Relaxed structures: Cu4Al

Shear strain was applied to Cu4Al between [0001] and [11-20]. The strain is the decrease of the right angle between them, in hundredths of a radian. Indices refer to the conventional cell of the ordered crystal (R-3m). On the cubic axes of the simpler crystal in which Al and Cu aren't told apart, [0001] is of the type <111> and [11-20] is of the type <110>. Only the atoms relaxed in the strained cells.

Cu4Al (R-3m), relaxed in PBEsol (VASP):
{"group": "R-3m", "cell": {"a": 2.612, "c": 30.711}, "sites": [["Al", "3a", 0, 0, 0], ["Cu", "6c", 0, 0, 0.1994], ["Cu", "6c", 0, 0, 0.4013]]}

Cu4Al (R-3m), relaxed in WC (SIESTA):
{"group": "R-3m", "cell": {"a": 2.608, "c": 30.768}, "sites": [["Al", "3a", 0, 0, 0], ["Cu", "6c", 0, 0, 0.1993], ["Cu", "6c", 0, 0, 0.4018]]}

Cu4Al (R-3m), +1.8% shear strain between [0001] and [11-20], relaxed in PBEsol (VASP):
{"group": "P-1", "cell": {"a": 2.613, "b": 2.613, "c": 10.324, "alpha": 89.49, "beta": 83.25, "gamma": 60.0}, "sites": [["Al", "1a", 0, 0, 0], ["Cu", "2i", 0.1983, 0.4002, 0.2038], ["Cu", "2i", 0.3984, 0.8009, 0.4018]]}

Cu4Al (R-3m), +1.8% shear strain between [0001] and [11-20], relaxed in WC (SIESTA):
{"group": "P-1", "cell": {"a": 2.607, "b": 2.607, "c": 10.344, "alpha": 89.49, "beta": 83.27, "gamma": 60.0}, "sites": [["Al", "1a", 0, 0, 0], ["Cu", "2i", 0.1969, 0.4004, 0.2054], ["Cu", "2i", 0.3986, 0.8007, 0.4021]]}

Cu4Al (R-3m), +3.6% shear strain between [0001] and [11-20], relaxed in PBEsol (VASP):
{"group": "P-1", "cell": {"a": 2.613, "b": 2.613, "c": 10.302, "alpha": 88.98, "beta": 83.75, "gamma": 60.01}, "sites": [["Al", "1a", 0, 0, 0], ["Cu", "2i", 0.1988, 0.3996, 0.2037], ["Cu", "2i", 0.3981, 0.8011, 0.4018]]}

Cu4Al (R-3m), +3.6% shear strain between [0001] and [11-20], relaxed in WC (SIESTA):
{"group": "P-1", "cell": {"a": 2.608, "b": 2.608, "c": 10.322, "alpha": 88.98, "beta": 83.77, "gamma": 60.01}, "sites": [["Al", "1a", 0, 0, 0], ["Cu", "2i", 0.196, 0.4012, 0.2054], ["Cu", "2i", 0.3982, 0.801, 0.4021]]}

Cu4Al (R-3m), +5.4% shear strain between [0001] and [11-20], relaxed in PBEsol (VASP):
{"group": "P-1", "cell": {"a": 2.613, "b": 2.613, "c": 10.281, "alpha": 88.46, "beta": 84.25, "gamma": 60.02}, "sites": [["Al", "1a", 0, 0, 0], ["Cu", "2i", 0.1986, 0.3995, 0.2037], ["Cu", "2i", 0.3978, 0.8012, 0.4018]]}

Cu4Al (R-3m), +5.4% shear strain between [0001] and [11-20], relaxed in WC (SIESTA):
{"group": "P-1", "cell": {"a": 2.608, "b": 2.608, "c": 10.3, "alpha": 88.46, "beta": 84.28, "gamma": 60.02}, "sites": [["Al", "1a", 0, 0, 0], ["Cu", "2i", 0.1964, 0.4008, 0.2053], ["Cu", "2i", 0.3967, 0.8018, 0.4022]]}
